Relaxed structures: Ga2AlAsSb2

Films of Ga2AlAsSb2 were cut with (010) or (100) faces. Each has the bulk's composition, and bare surfaces. Indices refer to the conventional cell of the ordered crystal (Imm2). On the tetragonal axes of the simpler crystal in which Al and Ga aren't told apart, (010) is of the type {100} and (100) is of the type {100}. The in-plane lattice was held at the bulk's, and all atoms relaxed.

The (100) surface of Ga2AlAsSb2 (Imm2), 8.5 Å film, relaxed in PBEsol (GPAW):
24
Lattice="17.853 0 0 0 4.2406 0 0 0 19.3503" pbc="T T F"
Sb 4.208 0 6.163
As 10.5 0 6.235
Sb 16.65 0 6.281
Ga 9.354 2.12 6.896
Ga 15.324 2.12 7.055
Al 3.045 2.12 7.2
Ga 5.689 0 8.376
Al 11.665 0 8.407
Sb 7.271 2.12 8.496
Ga 17.781 0 8.695
Sb 13.251 2.12 8.653
As 1.306 2.12 8.905
As 10.233 0 10.445
Sb 4.325 0 10.697
Ga 8.854 2.12 10.656
Sb 16.197 0 10.855
Al 2.739 2.12 10.943
Ga 14.616 2.12 10.975
Al 11.972 0 12.15
Ga 6.398 0 12.296
Ga 0.427 0 12.454
As 1.573 2.12 13.115
Sb 7.723 2.12 13.07
Sb 13.134 2.12 13.187
